Hexagonal WRuAs2Cl2 from first principles

WRuAs2Cl2 was derived from WMoP2Cl2 (P-6m2; itself made from MoS2 by substitution) by replacing P by As, then replacing Mo by Ru.

PBE+D3(BJ): plane-wave DFT (GPAW), gave the structure

Computing times, on virtual CPUs of a shared server
Method | k-points | One run
PBE+D3(BJ) (GPAW) | 14×14×3 | 2.4 min on 2 CPUs
r2SCAN+rVV10 (VASP) | 14×14×3 | not given
HSE06 (VASP) | 8×8×2 | not given
One run is the wall time to compute the 6-atom cell from scratch, at fixed geometry with those k-points, plus any analysis of its bands, orbitals and charges, which differs between methods.

A machine-learned potential finds that this structure, once disturbed, distorts and gains at least 179 meV per atom. The density of states is a broadened average over interpolated bands, and can be 20% or more from the value at the Fermi level itself.

The crystal is hexagonal (P-6m2). Its primitive cell in POSCAR format:
WRuAs2Cl2
1.0
3.0403 0 0
-1.5201 2.633 0
0 0 13.4185
As Cl Ru W
2 2 1 1
Direct
0.6667 0.3333 0.3667
0.6667 0.3333 0.6333
0.3333 0.6667 0.1366
0.3333 0.6667 0.8634
0.3333 0.6667 0.5
0.6667 0.3333 0

Method | Formation energy (eV/atom) | Volume per atom (Å³) | Density of states at E_F (states/eV per atom)
PBE+D3(BJ) | −0.072 | 17.90 | 0.48

It has no band gap in PBE+D3(BJ), and the states at the Fermi level are mainly W d and Ru d.